Tetragonal BaAg3Pb from first principles

BaAg3Pb was modelled from BaAg3Sn (Fmm2) by replacing Sn by Pb.

PBEsol: plane-wave DFT, gave the structure
HSE06: hybrid DFT, relaxed for itself
MACE-MPA-0: machine-learned potential, relaxed for itself
r2SCAN: meta-GGA DFT, relaxed for itself

Computing times, on virtual CPUs of a shared AMD EPYC server
Method | k-points | One run
PBEsol | 9×9×9 | 50 s on 1 CPU
r2SCAN | 9×9×9 | 62 s on 1 CPU
HSE06 | 7×7×7 | 58 s on 6 CPUs
MACE-MPA-0 | n/a | under 1 s on 1 CPU
One run is the wall time to compute the 5-atom cell from scratch, at fixed geometry with those k-points, plus any analysis of its bands, orbitals and charges, which differs between methods.

HSE06 tends to make a metal's bands too wide and its moments too large, so a GGA is often nearer to measurement. The density of states is a broadened average over interpolated bands, and can be 20% or more from the value at the Fermi level itself.

Method | Formation energy (eV/atom) | Volume per atom (Å³) | Density of states at E_F (states/eV per atom) | Highest phonon at Γ (cm⁻¹)
PBEsol | −0.172 | 26.01 | 0.48 | 149
HSE06 | −0.220 | 27.65 | 0.40 | 136
MACE-MPA-0 | −0.197 | 27.96 | n/a | 120
r2SCAN | −0.229 | 27.05 | 0.47 | 137

It has no band gap in PBEsol. It has none in HSE06 either.

At 0 K, PBEsol finds it unstable, with imaginary vibration at the zone centre (down to 31i cm⁻¹).

The crystal is tetragonal (I4mm). Its primitive cell in POSCAR format:
BaAg3Pb
1.0
0 3.5663 5.1128
3.5663 0 5.1128
3.5663 3.5663 0
Ag Pb Ba
3 1 1
Direct
0.6421 0.6421 0.3579
0.2479 0.2479 0.2521
0.7479 0.7479 0.7521
0.3686 0.3686 0.6314
0.9993 0.9993 0.0007